Relaxed structures: TiGeO4

In TiGeO4, every Ti atom was replaced by Zr or Hf. Each began in the structure of TiGeO4, and the atoms and the lattice relaxed within its symmetry.

TiGeO4 (Pmn21), relaxed in r2SCAN:
{"group": "Pmn2_1", "cell": {"a": 2.908, "b": 9.036, "c": 4.506}, "sites": [["Ge", "2a", 0, 0.8803, 0.4974], ["O", "2a", 0, 0.0235, 0.8082], ["O", "2a", 0, 0.2148, 0.1891], ["O", "2a", 0, 0.532, 0.8051], ["O", "2a", 0, 0.7301, 0.2053], ["Ti", "2a", 0, 0.3688, 0.4948]]}

ZrGeO4 (Pmn21), relaxed in r2SCAN:
{"group": "Pmn2_1", "cell": {"a": 3.093, "b": 9.326, "c": 4.608}, "sites": [["Ge", "2a", 0, 0.8886, 0.4964], ["O", "2a", 0, 0.0208, 0.8015], ["O", "2a", 0, 0.2026, 0.178], ["O", "2a", 0, 0.5347, 0.8038], ["O", "2a", 0, 0.7435, 0.2198], ["Zr", "2a", 0, 0.3603, 0.5004]]}

HfGeO4 (Pmn21), relaxed in r2SCAN:
{"group": "Pmn2_1", "cell": {"a": 3.072, "b": 9.275, "c": 4.598}, "sites": [["Ge", "2a", 0, 0.8876, 0.4971], ["Hf", "2a", 0, 0.3617, 0.5011], ["O", "2a", 0, 0.021, 0.8032], ["O", "2a", 0, 0.2045, 0.1792], ["O", "2a", 0, 0.5338, 0.8016], ["O", "2a", 0, 0.742, 0.2178]]}

HfGeO4 (Pmn21), relaxed in PBEsol:
{"group": "Pmn2_1", "cell": {"a": 3.073, "b": 9.274, "c": 4.608}, "sites": [["Ge", "2a", 0, 0.8871, 0.4971], ["Hf", "2a", 0, 0.3624, 0.5006], ["O", "2a", 0, 0.0208, 0.8052], ["O", "2a", 0, 0.2056, 0.1794], ["O", "2a", 0, 0.5336, 0.8016], ["O", "2a", 0, 0.7409, 0.2161]]}

ZrGeO4 (Pmn21), held on the lattice of TiGeO4, relaxed in r2SCAN:
{"group": "Pmn2_1", "cell": {"a": 2.908, "b": 9.034, "c": 4.507}, "sites": [["Ge", "2a", 0, 0.8887, 0.5015], ["O", "2a", 0, 0.0299, 0.7916], ["O", "2a", 0, 0.1941, 0.2008], ["O", "2a", 0, 0.547, 0.7584], ["O", "2a", 0, 0.7329, 0.2467], ["Zr", "2a", 0, 0.3615, 0.501]]}
